Computed properties of Hf4Zr2CoBi2 (Amm2)

Hf4Zr2CoBi2 was derived from Hf6GaBi2 (P-62m) by replacing 33.3% of the Hf by Zr in an ordered pattern, then replacing Ga by Co.

How was it computed?
The geometry is from r2SCAN (our DFT code, 500 eV cutoff) under symmetry constraints. Values from the hybrid HSE06 (our DFT code) and PBEsol (our DFT code) follow a separate relaxation.

Computing times, on virtual CPUs of a shared AMD EPYC server
Method | k-points | One run
r2SCAN (our DFT code) | 5×5×9 | 2.3 min on 1 CPU
r2SCAN (VASP) | 5×5×9 | not given
PBEsol (our DFT code) | 5×5×9 | 84 s on 1 CPU
r2SCAN (our DFT code, second run) | 5×5×9 | 76 s on 1 CPU
SCAN+rVV10 (VASP) | 5×5×9 | not given
HSE06 (our DFT code) | 5×5×9 | 95 s on 8 CPUs
HISS (our DFT code) | 5×5×9 | 1.7 min on 8 CPUs
One run is the wall time to compute the 9-atom cell from scratch, at fixed geometry with those k-points, plus any analysis of its bands, orbitals and charges, which differs between methods.

The properties listed below are for a state with no moment on Co. HSE06 tends to make a metal's bands too wide and its moments too large, so a GGA is often nearer to measurement. The density of states is a broadened average over interpolated bands, and can be 20% or more from the value at the Fermi level itself.

Where are the atoms?
The crystal is orthorhombic (Amm2). Its primitive cell in POSCAR format:
Hf4Zr2CoBi2
1.0
7.8332 0 0
-3.9166 6.7885 0
0 0 3.6385
Co Zr Hf Bi
1 2 4 2
Direct
0.997 0 0
0.9996 0.6061 0
0.3935 0.3939 0
0.6124 0 0
0.9993 0.2328 0.5
0.2317 0 0.5
0.7665 0.7672 0.5
0.6657 0.3314 0.5
0.3343 0.6686 0.5

What does the calculation predict?
Formation energy (eV/atom): r2SCAN gives −0.349, HSE06 gives −0.331, PBEsol gives −0.374
Volume per atom (Å³): r2SCAN gives 21.50, HSE06 gives 21.39, PBEsol gives 20.96
Bulk modulus (GPa): PBEsol gives 122
Density of states at E_F (states/eV per atom): r2SCAN gives 0.63, HSE06 gives 0.46, PBEsol gives 0.69
Shear modulus (GPa): PBEsol gives 68
Debye temperature from elasticity (K): PBEsol gives 286

It has no band gap in r2SCAN, and the states at the Fermi level are mainly Hf d and Zr d. It has none in HSE06 or HISS either.

What is known of its stability?
At 0 K, PBEsol finds no imaginary vibration at the zone centre.